Relaxed structures: MgSiO3

In MgSiO3, every Mg atom was replaced by Zn or Sn. Each began in the structure of MgSiO3, and the atoms and the lattice relaxed within its symmetry.

ZnSiO3 (Cm), relaxed in PBE+D3(BJ) (CP2K):
{"group": "Cm", "cell": {"a": 12.082, "b": 2.811, "c": 6.274, "beta": 107.79}, "sites": [["O", "2a", 0.0166, 0.5, 0.744], ["O", "2a", 0.1773, 0, 0.0565], ["O", "2a", 0.1797, 0, 0.6309], ["O", "2a", 0.3163, 0.5, 0.4753], ["O", "2a", 0.3594, 0.5, 0.8592], ["O", "2a", 0.4947, 0, 0.295], ["Si", "2a", 0.0988, 0, 0.7944], ["Si", "2a", 0.3272, 0, 0.6777], ["Zn", "2a", 0.1417, 0.5, 0.2685], ["Zn", "2a", 0.3883, 0.5, 0.1985]]}

SnSiO3 (Cm), unstable to distortion according to a learned potential, relaxed in PBE+D3(BJ) (CP2K) (doubtful: the result may have an error that comes from the set-up or the analysis):
{"group": "Cm", "cell": {"a": 13.74, "b": 2.811, "c": 6.856, "beta": 93.97}, "sites": [["O", "2a", 0.0618, 0.5, 0.2612], ["O", "2a", 0.1384, 0, 0.9739], ["O", "2a", 0.2225, 0, 0.3401], ["O", "2a", 0.3478, 0.5, 0.1289], ["O", "2a", 0.3803, 0.5, 0.455], ["O", "2a", 0.4534, 0, 0.8227], ["Si", "2a", 0.1199, 0, 0.2056], ["Si", "2a", 0.3417, 0, 0.2977], ["Sn", "2a", 0.0931, 0.5, 0.7244], ["Sn", "2a", 0.341, 0.5, 0.7904]]}
